Relaxed structures from a DFT study of interstitial F in HfO2 (Pca21)

They can include metastable forms and reference structures, such as a clean host or a free molecule. Learned potentials proposed many of the starting structures, and made any amorphous part.

A periodic cell (FHf32O64, charge -1), relaxed in r2SCAN:
97
Lattice="10.4923 0 0 5.2462 -10.0601 0 5.2462 0 -10.1175" pbc="T T T"
Hf 10.697 -8.89 -10.052
Hf 13.255 -6.304 -10.089
Hf 18.504 -6.214 -10.094
Hf 15.898 -3.859 -10.093
Hf 10.613 -3.818 -10.089
Hf 8.04 -1.143 -10.111
F 12.883 -8.537 -9.711
O 19.795 -9.87 -8.87
O 11.886 -5.264 -8.863
O 14.516 -4.847 -8.855
O 11.935 -0.2 -8.866
O 14.6 -9.964 -8.843
O 17.142 -5.233 -8.838
O 9.266 -4.846 -8.832
O 6.601 -0.349 -8.79
O 16.421 -7.905 -8.321
O 8.546 -7.19 -8.283
O 5.928 -2.922 -8.272
O 11.214 -2.892 -8.284
O 8.588 -2.22 -8.325
O 13.824 -2.188 -8.305
O 11.122 -7.929 -8.213
O 13.804 -7.107 -8.141
Hf 12.931 -8.897 -7.59
Hf 18.198 -8.892 -7.6
Hf 10.312 -6.192 -7.571
Hf 15.57 -6.205 -7.566
Hf 7.69 -3.868 -7.57
Hf 12.957 -3.905 -7.592
Hf 5.072 -1.205 -7.568
Hf 10.337 -1.226 -7.57
O 11.719 -0.224 -6.351
O 9.078 -9.895 -6.345
O 14.309 -9.905 -6.349
O 6.461 -5.232 -6.288
O 11.715 -5.23 -6.314
O 9.085 -4.847 -6.306
O 14.34 -4.835 -6.292
O 6.451 -0.18 -6.305
O 7.181 -7.905 -5.83
O 9.803 -7.203 -5.79
O 15.052 -7.216 -5.781
O 7.176 -2.862 -5.775
O 12.424 -2.875 -5.786
O 4.562 -2.196 -5.751
O 9.796 -2.19 -5.76
O 12.44 -7.898 -5.741
Hf 10.678 -8.871 -5.055
Hf 15.901 -8.924 -5.134
Hf 8.05 -6.222 -5.061
Hf 13.309 -1.204 -5.07
Hf 13.348 -6.225 -5.01
Hf 5.428 -3.888 -5.005
Hf 10.691 -3.871 -5.037
Hf 8.038 -1.184 -5.046
O 9.297 -9.894 -3.83
O 14.546 -9.89 -3.816
O 6.732 -5.231 -3.753
O 11.945 -5.229 -3.775
O 9.321 -4.85 -3.773
O 6.673 -0.184 -3.79
O 11.912 -0.225 -3.817
O 14.598 -4.885 -3.745
O 5.942 -7.916 -3.461
O 8.652 -7.259 -3.354
O 5.978 -2.833 -3.258
O 3.34 -2.2 -3.258
O 11.22 -7.886 -3.241
O 13.867 -7.225 -3.196
O 11.215 -2.866 -3.242
O 8.589 -2.165 -3.232
Hf 7.662 -8.864 -2.617
Hf 12.956 -8.889 -2.526
Hf 10.311 -6.215 -2.517
Hf 12.976 -3.88 -2.503
Hf 7.692 -3.844 -2.482
Hf 5.071 -1.164 -2.544
Hf 10.333 -1.177 -2.534
Hf 5.215 -6.338 -2.402
O 9.067 -9.859 -1.312
O 14.34 -9.873 -1.272
O 6.874 -7.404 -1.33
O 6.359 -5.024 -1.264
O 6.455 -0.197 -1.272
O 1.222 -0.102 -1.266
O 11.658 -5.212 -1.248
O 3.785 -4.878 -1.222
O 9.015 -4.913 -1.241
O 12.385 -7.893 -0.722
O 9.733 -7.253 -0.714
O 1.915 -2.835 -0.709
O 7.163 -2.811 -0.69
O 4.522 -2.159 -0.743
O 9.802 -2.186 -0.733
O 4.497 -7.239 -0.619
Hf 10.666 -8.926 -0.002
Hf 8.058 -1.166 0.001

A periodic cell (FHf32O64, charge +1), relaxed in r2SCAN:
97
Lattice="10.4923 0 0 5.2462 -10.0601 0 5.2462 0 -10.1175" pbc="T T T"
Hf 18.531 -6.213 -10.101
Hf 10.66 -3.888 -10.11
Hf 15.885 -3.875 -10.114
O 14.592 -9.932 -8.889
O 19.815 -9.854 -8.895
O 17.15 -5.22 -8.85
O 11.935 -0.194 -8.867
O 6.669 -0.072 -8.904
F 11.036 -7.619 -8.823
O 11.916 -5.217 -8.823
O 14.524 -4.876 -8.849
O 9.282 -4.843 -8.844
O 16.448 -7.892 -8.327
O 13.809 -7.275 -8.348
O 8.599 -7.194 -8.252
O 11.209 -2.873 -8.317
O 5.962 -2.833 -8.323
O 8.568 -2.151 -8.295
O 13.838 -2.165 -8.315
Hf 13.118 -9.038 -7.649
Hf 18.182 -8.884 -7.6
Hf 15.57 -6.215 -7.595
Hf 7.694 -3.855 -7.601
Hf 12.957 -3.849 -7.602
Hf 5.093 -1.155 -7.598
Hf 10.378 -1.212 -7.587
Hf 10.294 -6.161 -7.464
O 11.682 -7.795 -6.817
O 14.376 -9.887 -6.343
O 9.103 -9.843 -6.35
O 6.454 -5.221 -6.331
O 11.733 -5.194 -6.278
O 9.093 -4.831 -6.33
O 14.365 -4.78 -6.33
O 6.533 -0.224 -6.339
O 11.725 -0.186 -6.344
O 7.141 -7.881 -5.789
O 14.987 -7.199 -5.813
O 7.182 -2.881 -5.777
O 12.413 -2.846 -5.788
O 9.801 -2.168 -5.77
O 4.563 -2.131 -5.782
O 12.418 -7.877 -5.552
O 9.732 -7.14 -5.623
Hf 15.917 -8.878 -5.065
Hf 5.446 -3.821 -5.066
Hf 8.036 -1.187 -5.055
Hf 13.284 -1.176 -5.069
Hf 10.605 -8.916 -5.048
Hf 8.002 -6.193 -5.03
Hf 13.354 -6.039 -5.014
Hf 10.661 -3.844 -5.026
O 9.267 -9.877 -3.813
O 14.507 -9.875 -3.83
O 6.633 -5.207 -3.782
O 11.91 -5.201 -3.766
O 9.266 -4.828 -3.786
O 14.53 -4.813 -3.791
O 6.638 -0.181 -3.815
O 11.889 -0.191 -3.833
O 5.928 -7.9 -3.271
O 13.8 -7.202 -3.322
O 5.952 -2.848 -3.253
O 3.313 -2.172 -3.254
O 8.558 -2.186 -3.26
O 11.148 -7.919 -3.199
O 8.528 -7.186 -3.216
O 11.197 -2.864 -3.244
Hf 7.697 -8.896 -2.554
Hf 10.296 -1.195 -2.578
Hf 12.917 -8.868 -2.55
Hf 5.058 -6.22 -2.529
Hf 10.295 -6.212 -2.522
Hf 7.689 -3.869 -2.516
Hf 12.934 -3.843 -2.486
Hf 5.068 -1.182 -2.529
O 9.069 -9.888 -1.281
O 14.304 -9.91 -1.319
O 6.428 -5.244 -1.252
O 11.677 -5.229 -1.252
O 3.817 -4.869 -1.259
O 9.047 -4.863 -1.254
O 1.21 -0.254 -1.325
O 6.453 -0.205 -1.279
O 7.134 -7.918 -0.795
O 4.454 -7.268 -0.842
O 12.406 -7.898 -0.717
O 9.766 -7.217 -0.72
O 1.912 -2.881 -0.696
O 7.152 -2.876 -0.712
O 4.525 -2.203 -0.734
O 9.78 -2.19 -0.744
Hf 5.36 -8.967 -0.188
Hf 10.677 -8.889 -0.032
Hf 8.006 -6.247 -0.005
Hf 2.806 -1.201 -0.021
Hf 8.037 -1.198 -0.013

A periodic cell (FHf32O64, atomic moments summing to 0.9 μB), relaxed in r2SCAN:
97
Lattice="10.4923 0 0 5.2462 -10.0601 0 5.2462 0 -10.1175" pbc="T T T"
Hf 13.205 -6.253 -10.096
Hf 18.539 -6.21 -10.112
Hf 10.668 -3.86 -10.082
Hf 15.896 -3.871 -10.108
Hf 8.05 -1.176 -10.112
F 11.093 -7.238 -9.152
O 14.558 -9.894 -8.854
O 19.815 -9.822 -8.899
O 11.927 -0.189 -8.866
O 6.658 -0.009 -8.884
O 17.17 -5.218 -8.848
O 11.989 -5.075 -8.838
O 9.295 -4.859 -8.85
O 14.561 -4.864 -8.839
O 16.435 -7.895 -8.306
O 8.611 -7.216 -8.26
O 13.73 -7.226 -8.274
O 5.975 -2.817 -8.325
O 11.207 -2.83 -8.293
O 8.565 -2.155 -8.296
O 13.847 -2.139 -8.325
Hf 18.188 -8.897 -7.597
Hf 15.569 -6.209 -7.589
Hf 7.707 -3.861 -7.592
Hf 12.99 -3.812 -7.579
Hf 10.349 -1.182 -7.58
Hf 5.106 -1.127 -7.605
Hf 13.044 -8.963 -7.509
Hf 10.306 -6.226 -7.457
O 11.182 -8.118 -7.104
O 9.102 -9.868 -6.35
O 14.38 -9.9 -6.305
O 6.454 -5.23 -6.335
O 11.745 -5.248 -6.301
O 9.096 -4.847 -6.33
O 14.361 -4.813 -6.327
O 6.556 -0.344 -6.306
O 11.731 -0.197 -6.339
O 7.183 -7.898 -5.78
O 15.038 -7.2 -5.798
O 12.416 -2.87 -5.758
O 4.553 -2.168 -5.809
O 9.804 -2.189 -5.764
O 7.203 -2.925 -5.748
O 12.568 -7.991 -5.563
O 9.778 -7.083 -5.529
Hf 10.686 -8.885 -5.101
Hf 15.926 -8.89 -5.062
Hf 5.437 -3.838 -5.064
Hf 13.306 -1.18 -5.068
Hf 8.008 -6.196 -5.017
Hf 13.324 -6.122 -5.044
Hf 10.67 -3.876 -5.038
Hf 8.05 -1.21 -5.035
O 9.291 -9.876 -3.829
O 14.533 -9.886 -3.807
O 6.635 -5.211 -3.775
O 11.906 -5.22 -3.777
O 9.261 -4.816 -3.771
O 14.522 -4.828 -3.799
O 6.66 -0.176 -3.795
O 11.9 -0.211 -3.828
O 5.94 -7.901 -3.286
O 13.802 -7.196 -3.318
O 5.944 -2.848 -3.256
O 3.322 -2.172 -3.253
O 11.163 -7.905 -3.199
O 8.524 -7.175 -3.195
O 11.192 -2.881 -3.244
O 8.557 -2.19 -3.228
Hf 7.711 -8.905 -2.576
Hf 10.305 -1.207 -2.564
Hf 12.928 -8.854 -2.541
Hf 5.05 -6.219 -2.548
Hf 10.282 -6.218 -2.511
Hf 7.683 -3.873 -2.505
Hf 12.936 -3.848 -2.506
Hf 5.077 -1.165 -2.532
O 9.071 -9.884 -1.279
O 14.31 -9.915 -1.309
O 11.68 -5.226 -1.253
O 3.816 -4.864 -1.262
O 1.206 -0.246 -1.311
O 6.452 -0.192 -1.271
O 6.404 -5.248 -1.236
O 9.027 -4.867 -1.235
O 4.389 -7.316 -0.929
O 7.165 -7.936 -0.842
O 12.383 -7.891 -0.703
O 9.757 -7.205 -0.68
O 1.922 -2.865 -0.707
O 7.149 -2.853 -0.725
O 4.53 -2.174 -0.713
O 9.786 -2.191 -0.73
Hf 5.376 -8.937 -0.182
Hf 10.661 -8.888 -0.013
Hf 8.039 -1.185 -0.018

A periodic cell (FHf32O64, charge +1), relaxed in r2SCAN:
97
Lattice="10.4923 0 0 5.2462 -10.0601 0 5.2462 0 -10.1175" pbc="T T T"
Hf 15.982 -8.962 -10.09
Hf 10.69 -8.891 -10.078
Hf 18.538 -6.222 -10.085
Hf 15.908 -3.882 -10.084
Hf 10.622 -3.845 -10.079
Hf 8.012 -1.196 -10.074
Hf 13.305 -1.213 -10.094
Hf 13.168 -6.139 -9.991
O 11.895 -0.198 -8.858
O 19.787 -9.875 -8.844
O 14.522 -9.844 -8.812
O 11.85 -5.19 -8.805
O 17.135 -5.235 -8.847
O 9.259 -4.848 -8.835
O 14.477 -4.794 -8.826
O 6.663 -0.183 -8.822
O 11.195 -7.884 -8.282
O 8.567 -7.2 -8.272
O 5.95 -2.86 -8.314
O 11.179 -2.845 -8.265
O 8.569 -2.176 -8.277
O 13.807 -2.15 -8.268
O 16.432 -7.94 -8.223
O 13.709 -7.123 -8.111
Hf 18.176 -8.886 -7.569
Hf 15.54 -6.225 -7.584
Hf 7.682 -3.863 -7.568
Hf 5.072 -1.185 -7.58
Hf 12.947 -8.892 -7.53
Hf 10.298 -6.209 -7.546
Hf 12.934 -3.834 -7.548
Hf 10.299 -1.159 -7.549
O 9.082 -9.867 -6.31
O 14.312 -9.865 -6.267
O 6.428 -5.213 -6.325
O 11.705 -5.216 -6.309
O 9.076 -4.833 -6.319
O 14.328 -4.823 -6.301
O 6.449 -0.205 -6.316
O 11.705 -0.197 -6.3
O 7.168 -7.893 -5.758
O 7.156 -2.859 -5.757
O 4.54 -2.158 -5.761
O 12.369 -7.907 -5.669
O 9.783 -7.197 -5.745
O 15.044 -7.194 -5.729
O 12.41 -2.852 -5.745
O 9.774 -2.154 -5.746
Hf 10.625 -8.943 -5.116
Hf 7.996 -6.184 -5.069
Hf 13.3 -6.208 -5.064
Hf 10.661 -3.832 -5.078
Hf 15.934 -8.882 -5.016
Hf 5.398 -3.857 -5.044
Hf 8.031 -1.183 -5.007
Hf 13.284 -1.17 -5.029
O 9.304 -9.858 -3.777
O 6.619 -5.198 -3.781
O 11.859 -5.242 -3.801
O 14.494 -4.848 -3.778
O 9.225 -4.731 -3.812
O 11.949 -0.168 -3.758
O 6.667 -0.118 -3.773
O 14.567 -9.884 -3.747
O 8.511 -7.096 -3.303
O 5.961 -7.89 -3.196
O 11.184 -7.859 -3.158
O 13.781 -7.225 -3.224
O 11.191 -2.874 -3.241
O 5.946 -2.837 -3.228
O 3.328 -2.178 -3.232
O 8.551 -2.138 -3.185
Hf 10.272 -6.026 -2.607
Hf 13.053 -8.951 -2.467
Hf 7.778 -8.838 -2.505
Hf 5.059 -6.208 -2.511
Hf 12.939 -3.861 -2.517
Hf 7.653 -3.837 -2.502
Hf 5.059 -1.17 -2.489
Hf 10.362 -1.185 -2.494
O 10.284 -8.101 -2.029
O 11.657 -5.248 -1.265
O 9.044 -4.964 -1.257
O 6.511 -0.261 -1.25
O 9.043 -9.952 -1.197
O 14.363 -9.9 -1.226
O 6.409 -5.214 -1.231
O 3.799 -4.861 -1.248
O 1.214 -0.166 -1.235
O 7.295 -7.867 -0.677
O 4.57 -7.215 -0.698
O 1.907 -2.876 -0.717
O 7.174 -2.907 -0.661
O 4.535 -2.187 -0.701
O 9.785 -2.217 -0.709
O 12.466 -7.942 -0.635
F 9.868 -7.014 -0.007

A periodic cell (FHf32O64, charge +1), relaxed in r2SCAN:
97
Lattice="10.4923 0 0 5.2462 -10.0601 0 5.2462 0 -10.1175" pbc="T T T"
Hf 15.92 -8.868 -10.103
Hf 18.501 -6.171 -10.115
Hf 15.887 -3.827 -10.097
Hf 8.135 -1.172 -10.095
Hf 13.288 -1.155 -10.105
O 12.2 -9.625 -9.055
O 17.127 -5.222 -8.851
O 9.23 -4.774 -8.853
O 14.478 -4.824 -8.86
O 6.432 -0.926 -8.918
O 14.668 -9.911 -8.801
O 19.848 -9.801 -8.811
O 11.85 -5.233 -8.843
O 11.98 -0.144 -8.845
O 13.79 -7.175 -8.351
O 16.452 -7.847 -8.307
O 8.598 -7.164 -8.316
O 11.207 -2.862 -8.316
O 8.607 -2.174 -8.274
O 13.784 -2.153 -8.293
F 11.154 -7.744 -8.236
O 5.834 -2.985 -8.182
Hf 18.199 -8.841 -7.574
Hf 15.564 -6.158 -7.604
Hf 12.927 -3.864 -7.586
Hf 7.648 -3.818 -7.587
Hf 10.374 -1.196 -7.552
Hf 10.224 -6.037 -7.542
Hf 4.967 -1.225 -7.481
Hf 13.141 -8.763 -7.354
O 6.444 -0.072 -6.43
O 9.037 -9.874 -6.29
O 14.359 -9.898 -6.261
O 6.44 -5.227 -6.302
O 11.684 -5.18 -6.304
O 9.051 -4.802 -6.313
O 14.322 -4.827 -6.313
O 11.698 -0.157 -6.31
O 14.932 -7.275 -5.887
O 7.139 -7.856 -5.768
O 9.753 -7.185 -5.809
O 7.136 -2.823 -5.776
O 12.399 -2.829 -5.786
O 12.368 -7.815 -5.726
O 9.787 -2.163 -5.74
O 4.516 -2.149 -5.679
Hf 10.624 -8.866 -5.062
Hf 15.919 -8.867 -5.034
Hf 8.023 -6.188 -5.029
Hf 13.285 -6.136 -5.013
Hf 5.422 -3.85 -5.035
Hf 10.666 -3.822 -5.01
Hf 8.038 -1.188 -5.026
Hf 13.244 -1.155 -5.008
O 9.269 -9.84 -3.78
O 14.512 -9.843 -3.771
O 6.659 -5.183 -3.782
O 11.912 -5.179 -3.769
O 9.282 -4.822 -3.786
O 14.535 -4.821 -3.785
O 6.636 -0.164 -3.837
O 11.889 -0.152 -3.786
O 11.185 -7.864 -3.252
O 5.94 -7.843 -3.271
O 13.825 -7.176 -3.255
O 8.57 -7.176 -3.246
O 5.95 -2.827 -3.241
O 11.2 -2.821 -3.237
O 3.305 -2.132 -3.198
O 8.563 -2.15 -3.247
Hf 7.688 -8.855 -2.505
Hf 12.916 -8.856 -2.547
Hf 5.078 -6.172 -2.512
Hf 10.314 -6.184 -2.51
Hf 7.691 -3.826 -2.509
Hf 12.938 -3.816 -2.477
Hf 5.071 -1.141 -2.534
Hf 10.314 -1.148 -2.522
O 14.31 -9.837 -1.255
O 6.445 -5.166 -1.265
O 11.681 -5.188 -1.251
O 3.824 -4.825 -1.257
O 9.07 -4.817 -1.264
O 6.458 -0.17 -1.275
O 1.176 -0.14 -1.3
O 9.081 -9.821 -1.245
O 7.085 -7.794 -0.778
O 12.404 -7.856 -0.736
O 4.519 -7.16 -0.721
O 9.767 -7.183 -0.713
O 1.919 -2.85 -0.674
O 7.16 -2.828 -0.702
O 4.55 -2.16 -0.733
O 9.771 -2.158 -0.731
Hf 5.336 -8.871 -0.112
Hf 8.021 -6.175 -0.022
Hf 5.412 -3.84 0

A periodic cell (FHf32O64, atomic moments summing to 0.9 μB), relaxed in r2SCAN:
97
Lattice="10.4923 0 0 5.2462 -10.0601 0 5.2462 0 -10.1175" pbc="T T T"
Hf 10.618 -8.937 -10.087
Hf 18.519 -6.234 -10.116
Hf 15.909 -3.874 -10.111
Hf 8.041 -1.216 -10.074
Hf 13.237 -1.183 -10.091
Hf 15.726 -8.819 -10.042
O 13.682 -7.969 -9.274
O 11.93 -5.276 -8.883
O 14.537 -5.025 -8.86
O 9.293 -4.884 -8.856
O 19.767 -9.911 -8.831
O 17.162 -5.246 -8.829
O 6.646 -0.233 -8.835
O 11.918 -0.18 -8.811
O 9.352 -0.043 -8.818
O 11.173 -7.928 -8.257
O 8.529 -7.229 -8.292
O 5.92 -2.917 -8.276
O 11.204 -2.912 -8.321
O 8.57 -2.248 -8.281
O 13.817 -2.24 -8.311
O 16.261 -7.893 -8.213
Hf 18.166 -8.911 -7.557
Hf 10.309 -6.226 -7.582
Hf 7.711 -3.879 -7.567
Hf 12.943 -3.917 -7.587
Hf 5.06 -1.215 -7.576
Hf 12.907 -8.926 -7.549
Hf 10.365 -1.247 -7.543
Hf 15.649 -6.141 -7.45
F 13.612 -6.84 -7.307
O 9.056 -9.887 -6.323
O 14.333 -9.847 -6.303
O 6.494 -5.204 -6.284
O 11.701 -5.238 -6.334
O 9.09 -4.86 -6.326
O 14.391 -4.745 -6.291
O 6.451 -0.217 -6.328
O 11.699 -0.207 -6.292
O 7.164 -7.905 -5.768
O 9.792 -7.216 -5.77
O 12.396 -2.865 -5.809
O 7.167 -2.858 -5.749
O 9.775 -2.183 -5.741
O 4.549 -2.142 -5.741
O 12.403 -7.992 -5.638
O 15.169 -7.115 -5.542
Hf 13.313 -6.248 -5.082
Hf 10.67 -3.87 -5.054
Hf 10.651 -8.91 -5.034
Hf 15.904 -8.911 -5.014
Hf 8.05 -6.225 -5.04
Hf 5.416 -3.833 -5.016
Hf 8.04 -1.161 -5.033
Hf 13.277 -1.199 -5.048
O 9.263 -9.889 -3.773
O 14.519 -9.883 -3.758
O 6.649 -5.227 -3.792
O 11.923 -5.226 -3.824
O 9.268 -4.839 -3.817
O 14.512 -4.849 -3.78
O 6.638 -0.219 -3.764
O 11.894 -0.214 -3.783
O 8.557 -7.215 -3.268
O 5.948 -7.931 -3.189
O 11.167 -7.912 -3.237
O 13.775 -7.21 -3.193
O 5.928 -2.86 -3.217
O 11.186 -2.877 -3.241
O 3.307 -2.186 -3.241
O 8.559 -2.171 -3.231
Hf 7.696 -8.928 -2.555
Hf 10.344 -6.194 -2.583
Hf 12.88 -8.892 -2.472
Hf 5.042 -6.234 -2.548
Hf 12.944 -3.878 -2.522
Hf 7.68 -3.848 -2.546
Hf 5.058 -1.175 -2.488
Hf 10.303 -1.198 -2.495
O 6.454 -5.242 -1.293
O 11.706 -5.225 -1.273
O 3.834 -4.874 -1.263
O 9.095 -4.778 -1.297
O 9.013 -9.881 -1.232
O 14.278 -9.895 -1.233
O 1.18 -0.19 -1.245
O 6.377 -0.18 -1.216
O 9.822 -7.139 -0.873
O 7.081 -7.846 -0.803
O 4.531 -7.241 -0.702
O 1.902 -2.889 -0.694
O 7.147 -2.875 -0.721
O 4.513 -2.22 -0.725
O 9.781 -2.176 -0.684
O 12.355 -7.908 -0.647
Hf 8.049 -6.152 -0.118
Hf 5.407 -3.891 -0.008

A periodic cell (FHf64O128, charge -1), relaxed in r2SCAN:
193
Lattice="0 10.0601 10.1175 0 10.0601 -10.1175 -10.4923 10.0601 0" pbc="T T T"
O -1.226 10.256 -8.863
O -6.464 15.275 -8.856
O -3.855 14.908 -8.844
O -9.162 19.774 -8.789
O -1.964 12.938 -8.254
O -7.169 17.92 -8.302
Hf -0.187 8.86 -7.565
Hf -2.809 11.232 -7.572
Hf -5.427 13.917 -7.594
Hf -8.058 16.262 -7.575
O -1.427 10.235 -6.325
O -4.048 14.9 -6.317
O -6.669 15.273 -6.321
O -9.294 19.938 -6.303
O -3.333 12.229 -5.76
O -5.949 12.907 -5.821
O -8.578 17.262 -5.775
O -3.34 17.264 -5.777
O -5.961 17.943 -5.755
O -0.711 7.869 -5.748
O -0.716 12.929 -5.74
O -8.574 22.288 -5.746
Hf -5.091 11.241 -5.051
Hf -7.705 13.903 -5.071
Hf -10.321 21.301 -5.052
Hf -2.453 8.881 -5.042
Hf -2.461 13.914 -5.04
Hf -10.324 16.241 -5.016
Hf -5.084 16.254 -5.044
Hf -7.711 18.947 -5.048
O -1.161 5.179 -3.759
O -3.834 9.873 -3.789
O -6.455 10.221 -3.822
O -1.213 10.249 -3.794
O -9.026 14.895 -3.764
O -3.836 14.901 -3.783
O -6.44 15.276 -3.78
O -1.211 15.281 -3.784
O -9.081 19.944 -3.789
O -3.836 19.929 -3.79
O -6.457 20.315 -3.791
O -9.075 24.966 -3.79
O -7.095 12.86 -3.37
O -9.778 17.29 -3.261
O -1.92 7.877 -3.241
O -4.54 12.234 -3.241
O -1.929 12.921 -3.231
O -4.54 17.268 -3.247
O -1.919 17.947 -3.235
O -7.17 17.959 -3.239
O -9.799 22.297 -3.236
O -7.175 22.984 -3.234
Hf -8.084 11.261 -2.61
Hf -2.771 6.178 -2.507
Hf -5.434 8.883 -2.531
Hf -0.176 8.894 -2.532
Hf -2.808 11.236 -2.525
Hf -5.447 13.908 -2.52
Hf -0.181 13.921 -2.519
Hf -8.06 16.278 -2.489
Hf -2.808 16.268 -2.515
Hf -5.43 18.946 -2.527
Hf -8.05 21.3 -2.522
Hf -0.04 3.729 -2.399
O -4.051 9.862 -1.26
O -6.681 10.26 -1.299
O -1.433 10.256 -1.266
O -8.862 12.723 -1.332
O -4.076 14.901 -1.257
O -9.383 15.101 -1.266
O -1.436 15.279 -1.257
O -9.3 19.949 -1.271
O -4.048 19.921 -1.257
O -6.666 20.308 -1.265
O -9.303 24.981 -1.258
O -1.46 5.18 -1.227
O -6.728 15.209 -1.249
O -3.337 7.2 -0.709
O -5.972 7.893 -0.722
O -0.725 7.901 -0.732
O -3.36 12.235 -0.716
O -6.016 12.872 -0.707
O -0.722 12.92 -0.718
O -8.59 17.317 -0.692
O -3.335 17.258 -0.71
O -5.962 17.925 -0.729
O -0.706 17.957 -0.711
O -8.587 22.301 -0.719
O -3.347 22.287 -0.719
O -5.962 22.975 -0.721
O -8.594 27.361 -0.715
O -0.755 2.825 -0.609
Hf -2.488 3.851 0.026
Hf -5.092 6.214 0.003
Hf -7.702 8.92 0.02
Hf -2.464 8.89 0.001
Hf -5.083 11.204 0.01
Hf -7.739 13.824 0.033
Hf -2.468 13.914 0.005
Hf -10.371 16.299 0.031
Hf -5.096 16.255 0.019
Hf -2.461 18.946 0.004
Hf -7.698 18.955 0.012
Hf -10.334 21.296 0
Hf -5.078 21.293 0.002
Hf -7.704 23.979 0.003
Hf -10.332 26.331 0.019
Hf -10.308 11.227 0.08
F -8.11 11.601 0.42
O -1.239 5.223 1.291
O -3.813 9.877 1.272
O -6.398 10.17 1.287
O -1.207 10.24 1.259
O -9.112 14.862 1.257
O -3.84 14.901 1.273
O -6.471 15.281 1.262
O -1.225 15.271 1.268
O -9.086 19.929 1.25
O -3.837 19.927 1.27
O -6.447 20.302 1.264
O -9.084 24.949 1.265
O -4.541 7.201 1.811
O -1.916 7.869 1.796
O -4.566 12.231 1.819
O -1.932 12.909 1.789
O -9.786 17.249 1.839
O -4.547 17.255 1.815
O -7.169 17.942 1.824
O -1.93 17.942 1.811
O -9.799 22.289 1.799
O -4.548 22.292 1.803
O -7.165 22.97 1.789
O -9.878 12.192 1.918
O -9.826 27.262 1.85
O -7.184 13.023 2.013
Hf -2.806 6.196 2.538
Hf -0.183 8.873 2.524
Hf -8.061 11.228 2.535
Hf -2.809 11.244 2.539
Hf -0.182 13.913 2.53
Hf -8.043 16.237 2.524
Hf -2.801 16.254 2.549
Hf -5.421 18.941 2.54
Hf -8.04 21.29 2.513
Hf -0.203 3.864 2.558
Hf -5.413 8.861 2.563
Hf -5.417 13.93 2.566
O -1.426 5.22 3.813
O -4.048 9.875 3.803
O -1.437 10.218 3.771
O -6.673 10.251 3.796
O -9.29 14.899 3.796
O -4.03 14.912 3.817
O -6.653 15.302 3.81
O -1.419 15.268 3.811
O -9.279 19.902 3.765
O -4.054 19.941 3.8
O -6.671 20.3 3.781
O -9.301 24.947 3.81
O -0.713 7.88 4.342
O -0.739 12.882 4.279
O -8.573 17.245 4.346
O -3.334 17.273 4.338
O -5.945 17.946 4.348
O -8.576 22.287 4.274
O -3.324 12.232 4.357
O -5.925 12.943 4.405
Hf -7.695 18.929 5.046
Hf -10.34 21.265 4.983
Hf -2.459 8.88 5.07
Hf -5.075 11.239 5.074
Hf -7.692 13.917 5.06
Hf -2.413 13.905 5.112
Hf -10.318 16.265 5.07
Hf -5.066 16.265 5.082
O -1.208 10.23 6.303
O -3.812 14.898 6.341
O -6.45 15.277 6.334
O -9.088 19.904 6.305
O -9.805 22.28 6.644
O -4.537 12.233 6.882
O -1.883 12.893 6.913
O -9.798 17.267 6.879
O -4.537 17.26 6.882
O -7.167 17.935 6.861
Hf -0.174 8.901 7.598
Hf -2.796 11.23 7.597
Hf -5.426 13.914 7.594
Hf -8.053 16.271 7.6
O -1.419 10.243 8.849
O -4.069 14.905 8.863
O -6.681 15.283 8.857
O -9.285 20.035 8.857
